NbPd3Zn2 (P4/mmm)

The starting structure is a calculated one from the Alexandria database (agm003438137).

How was it computed?
r2SCAN: meta-GGA DFT, gave the structure
PBEsol: plane-wave DFT, relaxed for itself

Computing times, on virtual CPUs of a shared Intel Xeon server
Method | k-points | One run
r2SCAN | 13×13×4 | 90 s on 1 CPU
PBEsol | 13×13×4 | 69 s on 1 CPU
r2SCAN+D3(BJ) | 13×13×4 | 51 s on 1 CPU
HSE06 | 11×11×3 | 85 s on 4 CPUs
One run is the wall time to compute the 6-atom cell from scratch, at fixed geometry with those k-points, plus any analysis of its bands, orbitals and charges, which differs between methods.

The plasma energy is the unscreened one, from the bands' slopes on the Fermi surface, which was sampled on a fine grid of its own, and not on the k-mesh. It is not the plasmon's energy, which is shifted by transitions between bands. Among metals that have been measured, Drude fits to optical data mostly come within 10% of such values for simple and noble metals. They are up to about 40% lower for transition metals and their compounds, and lower still for strongly correlated ones. The mean over directions is a root mean square. The resistivity is only the part that phonons cause in a perfect, ordered crystal, by the Boltzmann equation with harmonic phonons and no thermal expansion. In tests, half of 74 compounds measured 1.1 to 2 times r2SCAN's value, or 1.2 to 2.1 times PBEsol's, in part from their defects. A quarter measured more, carbides often several times as much, and a few about a third less than was computed. The mean over directions is the inverse of the mean conductivity, and is near a polycrystal's value.

Where are the atoms?
The crystal is tetragonal (P4/mmm). Its primitive cell in JSON:
{"lattice_angstrom": [[2.8533, 0.0, 0.0], [0.0, 2.8533, 0.0], [0.0, 0.0, 10.7814]], "species": ["Zn", "Zn", "Nb", "Pd", "Pd", "Pd"], "fractional": [[0.0, 0.0, 0.3429], [0.0, 0.0, 0.6571], [0.0, 0.0, 0.0], [0.5, 0.5, 0.5], [0.5, 0.5, 0.186], [0.5, 0.5, 0.814]]}

What is known of its stability?
At 0 K, r2SCAN finds no imaginary vibration in a supercell of 300 atoms.

What does the calculation predict?
Method | Formation energy (eV/atom) | Volume per atom (Å³) | Resistivity from phonons at 300 K (mean over directions), in μΩ cm | Drude plasma energy (mean over directions), in eV
r2SCAN | −0.510 | 14.63 | 15.2 | 5.25
PBEsol | −0.508 | 14.37 | 13.4 | 5.29

It has no band gap in r2SCAN, and the states at the Fermi level are mainly Nb d and Pd d. It has none in HSE06 either.